Relaxed structures: KIBr2

One point defect at a time was put into KIBr2: K vacancy; Br vacancy; I-on-Br antisite. The perfect cell has 28 atoms. Its lattice was held, and the atoms relaxed.

KIBr2 (R-3m), relaxed in r2SCAN+D3(BJ):
{"group": "R-3m", "cell": {"a": 5.091, "c": 24.898}, "sites": [["Br", "6c", 0, 0, 0.3908], ["I", "3b", 0, 0, 0.5], ["K", "3a", 0, 0, 0]]}

A neutral K vacancy in KIBr2 (R-3m), 28-atom cell, spin-polarized, relaxed in r2SCAN:
{"group": "R-3", "cell": {"a": 13.84, "c": 24.654}, "sites": [["Br", "6c", 0, 0, 0.3895], ["Br", "18f", 0.0446, 0.8205, 0.0565], ["Br", "18f", 0.0504, 0.8099, 0.2768], ["I", "3b", 0, 0, 0.5], ["I", "18f", 0.0474, 0.8131, 0.1643], ["K", "18f", 0.0522, 0.8091, 0.6675]]}

A neutral K vacancy in KIBr2 (R-3m), 28-atom cell, spin-polarized, relaxed in PBEsol:
{"group": "R-3", "cell": {"a": 13.954, "c": 23.939}, "sites": [["Br", "6c", 0, 0, 0.387], ["Br", "18f", 0.047, 0.815, 0.0538], ["Br", "18f", 0.0487, 0.8093, 0.2791], ["I", "3b", 0, 0, 0.5], ["I", "18f", 0.0481, 0.8101, 0.1646], ["K", "18f", 0.0499, 0.8086, 0.6677]]}

A neutral K vacancy in KIBr2 (R-3m), 28-atom cell, spin-polarized, relaxed in r2SCAN+D3(BJ):
{"group": "R-3", "cell": {"a": 13.469, "c": 24.898}, "sites": [["Br", "6c", 0, 0, 0.3906], ["Br", "18f", 0.0405, 0.2068, 0.0573], ["Br", "18f", 0.0542, 0.2419, 0.275], ["I", "3b", 0, 0, 0.5], ["I", "18f", 0.0469, 0.2261, 0.1636], ["K", "18f", 0.0571, 0.248, 0.6675]]}

A neutral Br vacancy in KIBr2 (R-3m), 28-atom cell, spin-polarized, relaxed in r2SCAN:
{"group": "R3", "cell": {"a": 13.84, "c": 24.654}, "sites": [["Br", "3a", 0, 0, 0.7177], ["Br", "9b", 0.0286, 0.7961, 0.2083], ["Br", "9b", 0.0418, 0.8257, 0.4302], ["Br", "9b", 0.1378, 0.4335, 0.7526], ["Br", "9b", 0.154, 0.4502, 0.5306], ["I", "3a", 0, 0, 0.5914], ["I", "9b", 0.0347, 0.8118, 0.3187], ["I", "9b", 0.1464, 0.4436, 0.6417], ["K", "3a", 0, 0, 0.1485], ["K", "9b", 0.0407, 0.8107, 0.7909], ["K", "9b", 0.1381, 0.4226, 0.1645]]}

A neutral Br vacancy in KIBr2 (R-3m), 28-atom cell, spin-polarized, relaxed in PBEsol:
{"group": "R3", "cell": {"a": 13.954, "c": 23.939}, "sites": [["Br", "3a", 0, 0, 0.7181], ["Br", "9b", 0.0332, 0.7997, 0.2055], ["Br", "9b", 0.0418, 0.8231, 0.4324], ["Br", "9b", 0.1404, 0.4311, 0.7553], ["Br", "9b", 0.1509, 0.4476, 0.5285], ["I", "3a", 0, 0, 0.5905], ["I", "9b", 0.0369, 0.8127, 0.3184], ["I", "9b", 0.1466, 0.4416, 0.6422], ["K", "3a", 0, 0, 0.148], ["K", "9b", 0.0392, 0.8107, 0.7917], ["K", "9b", 0.1386, 0.4241, 0.1639]]}

A neutral Br vacancy in KIBr2 (R-3m), 28-atom cell, spin-polarized, relaxed in r2SCAN+D3(BJ):
{"group": "R3", "cell": {"a": 13.469, "c": 24.898}, "sites": [["Br", "3a", 0, 0, 0.2841], ["Br", "9b", 0.0294, 0.2303, 0.9159], ["Br", "9b", 0.0391, 0.2141, 0.1354], ["Br", "9b", 0.1237, 0.6878, 0.4565], ["Br", "9b", 0.1623, 0.7094, 0.2373], ["I", "3a", 0, 0, 0.4084], ["I", "9b", 0.0331, 0.2207, 0.0258], ["I", "9b", 0.1437, 0.698, 0.3472], ["K", "3a", 0, 0, 0.8511], ["K", "9b", 0.0508, 0.2446, 0.499], ["K", "9b", 0.1447, 0.7105, 0.8783]]}

A neutral I-on-Br antisite in KIBr2 (R-3m), 28-atom cell, relaxed in r2SCAN:
{"group": "R3", "cell": {"a": 13.84, "c": 24.654}, "sites": [["Br", "3a", 0, 0, 0.7628], ["Br", "9b", 0.0497, 0.8097, 0.1981], ["Br", "9b", 0.0507, 0.8134, 0.4191], ["Br", "9b", 0.1269, 0.4227, 0.5332], ["Br", "9b", 0.1595, 0.4253, 0.7534], ["I", "3a", 0, 0, 0.5336], ["I", "3a", 0, 0, 0.6492], ["I", "9b", 0.0515, 0.8114, 0.3086], ["I", "9b", 0.1427, 0.4234, 0.6432], ["K", "3a", 0, 0, 0.1451], ["K", "9b", 0.0357, 0.8046, 0.8154], ["K", "9b", 0.1347, 0.4145, 0.1321]]}

A neutral I-on-Br antisite in KIBr2 (R-3m), 28-atom cell, relaxed in PBEsol:
{"group": "R3", "cell": {"a": 13.954, "c": 23.939}, "sites": [["Br", "3a", 0, 0, 0.7644], ["Br", "9b", 0.0478, 0.8081, 0.1951], ["Br", "9b", 0.0527, 0.8151, 0.4212], ["Br", "9b", 0.1238, 0.4219, 0.5315], ["Br", "9b", 0.1593, 0.4227, 0.7565], ["I", "3a", 0, 0, 0.5301], ["I", "3a", 0, 0, 0.6486], ["I", "9b", 0.0524, 0.8113, 0.3081], ["I", "9b", 0.1411, 0.4214, 0.644], ["K", "3a", 0, 0, 0.1445], ["K", "9b", 0.0327, 0.8047, 0.817], ["K", "9b", 0.1357, 0.4137, 0.1307]]}

A neutral I-on-Br antisite in KIBr2 (R-3m), 28-atom cell, relaxed in r2SCAN+D3(BJ):
{"group": "R3", "cell": {"a": 13.469, "c": 24.898}, "sites": [["Br", "3a", 0, 0, 0.2401], ["Br", "9b", 0.0303, 0.2549, 0.1293], ["Br", "9b", 0.0846, 0.2456, 0.913], ["Br", "9b", 0.1406, 0.7212, 0.2502], ["Br", "9b", 0.1423, 0.7232, 0.4686], ["I", "3a", 0, 0, 0.354], ["I", "3a", 0, 0, 0.4681], ["I", "9b", 0.0579, 0.2511, 0.0209], ["I", "9b", 0.1416, 0.7246, 0.3596], ["K", "3a", 0, 0, 0.8511], ["K", "9b", 0.0555, 0.2561, 0.5441], ["K", "9b", 0.139, 0.6941, 0.8432]]}
